Crystal record: Ru4RhAl (P-6m2)

This crystal was derived from Ru4RhPt (P-6m2; itself made from Ru by substitution) by replacing Pt by Al.

How was it computed?
We optimised the atoms and lattice with plane-wave r2SCAN in our DFT code, keeping the symmetry. For comparison we relaxed it with PBEsol (our DFT code).

Computing times, on virtual CPUs of a shared AMD EPYC server
Method | k-points | One run
r2SCAN (our DFT code) | 17×17×3 | 60 s on 1 CPU
PBEsol (our DFT code) | 17×17×3 | 37 s on 1 CPU
MS2 (GPAW) | 17×17×3 | not given
One run is the wall time to compute the 6-atom cell from scratch, at fixed geometry with those k-points, plus any analysis of its bands, orbitals and charges, which differs between methods.

The plasma energy is the unscreened one, from the bands' slopes on the Fermi surface, which was sampled on a fine grid of its own, and not on the k-mesh. It is not the plasmon's energy, which is shifted by transitions between bands. Among metals that have been measured, Drude fits to optical data mostly come within 10% of such values for simple and noble metals. They are up to about 40% lower for transition metals and their compounds, and lower still for strongly correlated ones. The mean over directions is a root mean square, and can be far from the value in any one direction: here the values in the basal plane and along c differ by a factor of up to 2.2. The resistivity is only the part that phonons cause in a perfect, ordered crystal, by the Boltzmann equation with harmonic phonons and no thermal expansion. In tests, half of 74 compounds measured 1.1 to 2 times r2SCAN's value, or 1.2 to 2.1 times PBEsol's, in part from their defects. A quarter measured more, carbides often several times as much, and a few about a third less than was computed. The mean over directions is the inverse of the mean conductivity, and is near a polycrystal's value.

Where are the atoms?
The crystal is hexagonal (P-6m2). Its primitive cell in JSON:
{"lattice_angstrom": [[2.7349, 0.0, 0.0], [-1.3675, 2.3685, 0.0], [0.0, 0.0, 12.61]], "species": ["Ru", "Ru", "Ru", "Ru", "Rh", "Al"], "fractional": [[0.3333, 0.6667, 0.1698], [0.0, 0.0, 0.3346], [0.0, 0.0, 0.6654], [0.3333, 0.6667, 0.8302], [0.0, 0.0, 0.0], [0.3333, 0.6667, 0.5]]}

What does the calculation predict?
Formation energy (eV/atom): r2SCAN gives −0.117, PBEsol gives −0.101
Volume per atom (Å³): r2SCAN gives 13.61, PBEsol gives 13.46
Resistivity from phonons at 300 K (mean over directions), in μΩ cm: r2SCAN gives 25.6, PBEsol gives 23.2
Drude plasma energy (mean over directions), in eV: r2SCAN gives 5.69, PBEsol gives 5.65

It has no band gap in r2SCAN, and the states at the Fermi level are mainly Ru d.

What is known of its stability?
At 0 K, r2SCAN finds no imaginary vibration in a supercell of 300 atoms.